Magnetic moments of Ti3VCo8 (R3m)

The starting structure is that of Zr3TiFe8 (R3m), with Ti replaced by V, Zr replaced by Ti, and Fe replaced by Co.

VASP relaxed the atoms and the lattice in PBE, with PBE PAW potentials (Ti_pv, V_pv, Co), a 520 eV cutoff, Gaussian smearing of 0.1 eV and 7×7×7 k-points along the computed cell's own vectors. The spins are collinear and spin–orbit coupling is left out, so no moment has an orbital part. An atom's moment is the part within a sphere round it, so the atoms' moments needn't add up to the cell's. In a test, such moments on V to Ni lay typically 0.2 to 0.4 μB from measured ordered moments. In a test, a search of spin orders like the one below ended with antiparallel spins for three in four known antiferromagnets, and with parallel ones for seven in eight ferromagnets.

Computing times, on virtual CPUs of a shared server
Method | k-points | Work | Runs | Total CPU time
PBE (VASP) | 7×7×7 | 1 cell of 12 atoms, relaxed | 5 | 15 h
A total includes any relaxation, mostly from another method's geometry, and further runs for band edges, spin states, other properties or references, whose cells and meshes can differ.

The PBE formation energy is against the pure elements, each relaxed by the same method, and has no fitted corrections. In a test on known compounds, such values lay typically 0.05 eV per atom from measured enthalpies, and over 0.18 in one case of ten. It doesn't show whether the crystal is stable against other compounds.

The crystal is trigonal (R3m). Its 12-atom cell in JSON:
{"lattice_angstrom": [[2.3394, 4.0519, 0.0], [-2.3394, 4.0519, 0.0], [0.0, -2.7013, 7.6444]], "species": ["Ti", "Ti", "Ti", "V", "Co", "Co", "Co", "Co", "Co", "Co", "Co", "Co"], "fractional": [[0.6247, 0.6247, 0.874], [0.0031, 0.0031, 0.0093], [0.4973, 0.4973, 0.4919], [0.1258, 0.1258, 0.3774], [0.5626, 0.0638, 0.1891], [0.0619, 0.5614, 0.6852], [0.0638, 0.5626, 0.1891], [0.5614, 0.0619, 0.6852], [0.8125, 0.8125, 0.4374], [0.3124, 0.3124, 0.9371], [0.5626, 0.5626, 0.1891], [0.0619, 0.0619, 0.6852]]}

Spin moments in μB, in the same order of atoms:
PBE: −0.25 −0.25 −0.26 −0.72 0.54 0.67 0.54 0.67 0.65 0.59 0.54 0.67

Net spin moment of the 12-atom cell: PBE gives 3.10 μB
Formation energy: PBE gives −0.231 eV/atom
Volume: PBE gives 12.08 Å³ per atom

In PBE the state given has antiparallel spins that don't cancel, and no gap or one of under 0.1 eV. Its spins started with sizes of 2.5 μB on V and 2.5 μB on Co. The crystal was first relaxed from a start with parallel spins, and two other patterns of signs were then tried at that geometry. The first state is the one given. The nearest other had antiparallel spins that cancel, and lay 1 meV per atom of Co or V above it. So small a difference leaves the true order open. The relaxation kept the symmetry of the atoms and their starting spins. Any distortions of under 0.02 Å were then averaged out.